Relaxed structures: BaAg2S2

In BaAg2S2, every Ag atom was replaced by Li, Na or K. Each began in the structure of BaAg2S2, and the atoms and the lattice relaxed within its symmetry.

BaAg2S2 (P-3m1), relaxed in PBE (VASP):
{"group": "P-3m1", "cell": {"a": 4.404, "c": 7.246}, "sites": [["Ag", "2d", "1/3", "2/3", 0.6257], ["Ba", "1a", 0, 0, 0], ["S", "2d", "1/3", "2/3", 0.2557]]}

BaAg2S2 (P-3m1), relaxed in r2SCAN (GPAW):
{"group": "P-3m1", "cell": {"a": 4.395, "c": 7.257}, "sites": [["Ag", "2d", "1/3", "2/3", 0.6244], ["Ba", "1a", 0, 0, 0], ["S", "2d", "1/3", "2/3", 0.2565]]}

BaAg2S2 (P-3m1), relaxed in LDA (SIESTA):
{"group": "P-3m1", "cell": {"a": 4.26, "c": 7.055}, "sites": [["Ag", "2d", "1/3", "2/3", 0.6256], ["Ba", "1a", 0, 0, 0], ["S", "2d", "1/3", "2/3", 0.258]]}

BaLi2S2 (P-3m1), relaxed in PBEsol (GPAW):
{"group": "P-3m1", "cell": {"a": 4.26, "c": 7.088}, "sites": [["Ba", "1a", 0, 0, 0], ["Li", "2d", "1/3", "2/3", 0.6141], ["S", "2d", "1/3", "2/3", 0.2703]]}

BaLi2S2 (P-3m1), relaxed in PBE (VASP):
{"group": "P-3m1", "cell": {"a": 4.297, "c": 7.131}, "sites": [["Ba", "1a", 0, 0, 0], ["Li", "2d", "1/3", "2/3", 0.6123], ["S", "2d", "1/3", "2/3", 0.2716]]}

BaLi2S2 (P-3m1), relaxed in LDA (SIESTA):
{"group": "P-3m1", "cell": {"a": 4.212, "c": 7.031}, "sites": [["Ba", "1a", 0, 0, 0], ["Li", "2d", "1/3", "2/3", 0.6148], ["S", "2d", "1/3", "2/3", 0.2707]]}

BaNa2S2 (P-3m1), relaxed in PBE (VASP):
{"group": "P-3m1", "cell": {"a": 4.596, "c": 7.488}, "sites": [["Ba", "1a", 0, 0, 0], ["Na", "2d", "1/3", "2/3", 0.625], ["S", "2d", "1/3", "2/3", 0.2429]]}

BaNa2S2 (P-3m1), relaxed in LDA (SIESTA):
{"group": "P-3m1", "cell": {"a": 4.498, "c": 7.305}, "sites": [["Ba", "1a", 0, 0, 0], ["Na", "2d", "1/3", "2/3", 0.6247], ["S", "2d", "1/3", "2/3", 0.2428]]}

BaK2S2 (P-3m1), relaxed in r2SCAN (GPAW):
{"group": "P-3m1", "cell": {"a": 4.857, "c": 8.016}, "sites": [["Ba", "1a", 0, 0, 0], ["K", "2d", "1/3", "2/3", 0.6301], ["S", "2d", "1/3", "2/3", 0.2159]]}

BaK2S2 (P-3m1), relaxed in LDA (SIESTA):
{"group": "P-3m1", "cell": {"a": 4.739, "c": 7.811}, "sites": [["Ba", "1a", 0, 0, 0], ["K", "2d", "1/3", "2/3", 0.6289], ["S", "2d", "1/3", "2/3", 0.2151]]}

BaK2S2 (P-3m1), held on the lattice of BaAg2S2, relaxed in PBEsol (GPAW):
{"group": "P-3m1", "cell": {"a": 4.311, "c": 7.14}, "sites": [["Ba", "1a", 0, 0, 0], ["K", "2d", "1/3", "2/3", 0.613], ["S", "2d", "1/3", "2/3", 0.2151]]}

BaK2S2 (P-3m1), held on the lattice of BaAg2S2, relaxed in PBE (VASP):
{"group": "P-3m1", "cell": {"a": 4.404, "c": 7.246}, "sites": [["Ba", "1a", 0, 0, 0], ["K", "2d", "1/3", "2/3", 0.6167], ["S", "2d", "1/3", "2/3", 0.2136]]}

BaK2S2 (P-3m1), held on the lattice of BaAg2S2, relaxed in LDA (SIESTA):
{"group": "P-3m1", "cell": {"a": 4.261, "c": 7.055}, "sites": [["Ba", "1a", 0, 0, 0], ["K", "2d", "1/3", "2/3", 0.6116], ["S", "2d", "1/3", "2/3", 0.2146]]}
